Relaxed structures: BaCrSTe

In BaCrSTe, every Cr atom was replaced by Ni or Sn. Each began in the structure of BaCrSTe, and the atoms and the lattice relaxed within its symmetry.

BaCrSTe (Pmm2), spin-polarized, unstable to distortion according to a learned potential, relaxed in WC (SIESTA):
{"group": "Pmm2", "cell": {"a": 4.378, "b": 5.216, "c": 9.747}, "sites": [["Ba", "1b", 0, 0.5, 0.1992], ["Ba", "1c", 0.5, 0, 0.8388], ["Cr", "1b", 0, 0.5, 0.5694], ["Cr", "1c", 0.5, 0, 0.3924], ["S", "1c", 0.5, 0, 0.1543], ["S", "1d", 0.5, 0.5, 0.4413], ["Te", "1a", 0, 0, 0.5504], ["Te", "1b", 0, 0.5, 0.8543]]}

BaNiSTe (Pmm2), unstable to distortion according to a learned potential, relaxed in WC (SIESTA):
{"group": "Pmm2", "cell": {"a": 4.53, "b": 4.637, "c": 9.357}, "sites": [["Ba", "1b", 0, 0.5, 0.2146], ["Ba", "1c", 0.5, 0, 0.7859], ["Ni", "1b", 0, 0.5, 0.5909], ["Ni", "1c", 0.5, 0, 0.3936], ["S", "1c", 0.5, 0, 0.1577], ["S", "1d", 0.5, 0.5, 0.4947], ["Te", "1a", 0, 0, 0.4996], ["Te", "1b", 0, 0.5, 0.863]]}

BaSnSTe (Pmm2), unstable to distortion according to a learned potential, relaxed in WC (SIESTA):
{"group": "Pmm2", "cell": {"a": 4.272, "b": 5.732, "c": 10.841}, "sites": [["Ba", "1b", 0, 0.5, 0.172], ["Ba", "1c", 0.5, 0, 0.8641], ["S", "1c", 0.5, 0, 0.1435], ["S", "1d", 0.5, 0.5, 0.3896], ["Sn", "1b", 0, 0.5, 0.5709], ["Sn", "1c", 0.5, 0, 0.3873], ["Te", "1a", 0, 0, 0.6105], ["Te", "1b", 0, 0.5, 0.8621]]}
